Orthorhombic HfMoCo2Si4 from first principles

HfMoCo2Si4 was modelled from HfTiV2Si4 (Pmm2; itself made from TiSi by substitution) by replacing V by W, then replacing Ti by Mo, then replacing W by Co.

Our DFT code relaxed the cell in r2SCAN, with our DFT code's soft PAW datasets, plane waves to 500 eV, Gaussian smearing of 0.1 eV. A copy was also relaxed with the hybrid HSE06 (our DFT code) and PBEsol (our DFT code).

Computing times, on virtual CPUs of a shared AMD EPYC server
Method | k-points | One run
r2SCAN (our DFT code) | 12×5×8 | 81 s on 1 CPU
r2SCAN (GPAW) | 12×5×8 | not given
PBEsol (our DFT code) | 12×5×8 | 53 s on 1 CPU
rMS-RPBEl (VASP) | 12×5×8 | not given
r2SCAN (our DFT code, second run) | 12×5×8 | 63 s on 1 CPU
HSE06 (our DFT code) | 10×4×7 | 88 s on 4 CPUs
One run is the wall time to compute the 8-atom cell from scratch, at fixed geometry with those k-points, plus any analysis of its bands, orbitals and charges, which differs between methods.

The cell's proportions changed by 43% as it relaxed. To within 0.02 Å, the relaxed crystal has the higher symmetry P4/mmm. A machine-learned potential finds that this structure, once disturbed, distorts and gains at least 153 meV per atom. In a test of crystals so near a higher symmetry, about one in twenty had stopped over 1 meV per atom short of its minimum. The properties listed below are for a state with no moment on Co. HSE06 tends to make a metal's bands too wide and its moments too large, so a GGA is often nearer to measurement. The density of states is a broadened average over interpolated bands, and can be 20% or more from the value at the Fermi level itself.

Orthorhombic, Pmmm (No. 47), with a = 3.961 Å, b = 3.965 Å, c = 6.686 Å
Si 2s (1/2, 0, 0.225), 2r (0, 1/2, 0.225)
Mo 1f (1/2, 1/2, 0)
Co 1c (0, 0, 1/2), 1a (0, 0, 0)
Hf 1h (1/2, 1/2, 1/2)

Property | Method and value
Formation energy (eV/atom) | r2SCAN gives −0.206, HSE06 gives −0.142, PBEsol gives −0.394
Volume per atom (Å³) | r2SCAN gives 13.12, HSE06 gives 13.10, PBEsol gives 13.02
Bulk modulus (GPa) | HSE06 gives 185, PBEsol gives 187
Density of states at E_F (states/eV per atom) | r2SCAN gives 0.50, HSE06 gives 0.27, PBEsol gives 0.56
Shear modulus (GPa) | HSE06 gives 38, PBEsol gives 49

It has no band gap in r2SCAN. It has none in HSE06 either. The machine-learned potential SevenNet-l3i5 has no result, as it relaxes the parent to another structure.

At 0 K, PBEsol finds it unstable, with imaginary vibration at the zone centre (down to 97i cm⁻¹).